Rb2VFeF8 (P2/c)

The starting structure is that of CsVF4 (P2/c), with the V on one of its sites replaced by Fe, and Cs replaced by Rb.

Method
VASP relaxed the atoms and the lattice in PBE+U, with PBE PAW potentials (F, V_pv, Fe_pv, Rb_sv), a 520 eV cutoff, Gaussian smearing of 0.05 eV, U = 3.25 eV on V d, U = 5.3 eV on Fe d and 4×4×3 k-points along the computed cell's own vectors. r2SCAN was run once at that geometry, with no U, from the same starting spins. The spins are collinear and spin–orbit coupling is left out, so no moment has an orbital part. An atom's moment is the part within a sphere round it, so the atoms' moments needn't add up to the cell's. In a test, such moments on V to Ni lay typically 0.2 to 0.4 μB from measured ordered moments. In a test, a search of spin orders like the one below ended with antiparallel spins for three in four known antiferromagnets, and with parallel ones for seven in eight ferromagnets.

Computing times, on virtual CPUs of a shared Intel Xeon server
Method | k-points | Work | Runs | Total CPU time
PBE+U (VASP) | 4×4×3 | 1 cell of 24 atoms, relaxed | 9 | 30 h
r2SCAN (VASP) | 4×4×3 | 1 cell of 24 atoms, fixed geometry | 1 | 6 h
A total includes any relaxation, mostly from another method's geometry, and further runs for band edges, spin states, other properties or references, whose cells and meshes can differ.

The PBE+U formation energy is against the pure elements, each relaxed by the same method but with no U on V or Fe. It includes the fitted corrections of Wang et al. (2021) that the Materials Project uses: −0.462 eV for each F, −1.700 eV for each V and −2.256 eV for each Fe. In a test on known compounds, such values lay typically 0.05 eV per atom from measured enthalpies, and over 0.18 in one case of ten. It doesn't show whether the crystal is stable against other compounds.

Structure
The crystal is monoclinic, P2/c (No. 13), with a = 7.757 Å, b = 6.470 Å, c = 10.957 Å, β = 134.9°. These and the sites are of the conventional cell, and the computed one has 24 atoms.

Element | Site | Position | Spin moment in PBE+U (μB) | Spin moment in r2SCAN (μB)
F | 4g | 0.2950, 0.0497, 0.5434 | 0.06 | 0.07
F | 4g | 0.1988, 0.0612, 0.7463 | 0.06 | 0.07
F | 4g | 0.5132, 0.2909, 0.0396 | 0.00 | 0.00
F | 4g | 0.0669, 0.2878, 0.0433 | 0.11 | 0.13
V | 2d | 1/2, 0, 0 | −1.86 | −1.77
Fe | 2a | 0, 0, 0 | 4.42 | 4.25
Rb | 2f | 1/2, 0.5382, 1/4 | 0.00 | 0.00
Rb | 2e | 0, 0.5191, 1/4 | 0.00 | 0.00

Results
Property | Method and value
Net spin moment of the 24-atom cell | PBE+U gives 6.00 μB, r2SCAN gives 6.00 μB
Formation energy | PBE+U gives −3.035 eV/atom
Volume | PBE+U gives 16.23 Å³ per atom

In PBE+U the state given has antiparallel spins that don't cancel, and a gap at the computed k-points. Its spins started with sizes of 3 μB on V and 5 μB on Fe. The crystal was first relaxed from a start with parallel spins, and two other patterns of signs were then tried at that geometry. The lower lay 10 meV per atom of Fe or V below the first state, so it was relaxed in its turn and is the one given. The first had parallel spins, with a net moment of 14.00 μB for this cell. So small a difference leaves the true order open. The relaxation kept the symmetry of the atoms and their starting spins. Any distortions of under 0.02 Å were then averaged out.